Relaxed structures: CuNiSeTe

Hydrostatic pressure was applied to CuNiSeTe. The atoms and the lattice relaxed at each pressure.

CuNiSeTe (R3m), at 4 GPa, relaxed in PBEsol (VASP):
{"group": "R3m", "cell": {"a": 3.614, "c": 17.489}, "sites": [["Cu", "3a", 0, 0, 0.4917], ["Ni", "3a", 0, 0, 0.007], ["Se", "3a", 0, 0, 0.7455], ["Te", "3a", 0, 0, 0.2558]]}

CuNiSeTe (R3m), at 8 GPa, relaxed in PBEsol (VASP):
{"group": "R3m", "cell": {"a": 3.584, "c": 17.255}, "sites": [["Cu", "3a", 0, 0, 0.5084], ["Ni", "3a", 0, 0, 0.9928], ["Se", "3a", 0, 0, 0.2542], ["Te", "3a", 0, 0, 0.7447]]}

CuNiSeTe (R3m), at 12 GPa, relaxed in PBEsol (VASP):
{"group": "R3m", "cell": {"a": 3.559, "c": 17.045}, "sites": [["Cu", "3a", 0, 0, 0.5085], ["Ni", "3a", 0, 0, 0.9926], ["Se", "3a", 0, 0, 0.2539], ["Te", "3a", 0, 0, 0.745]]}
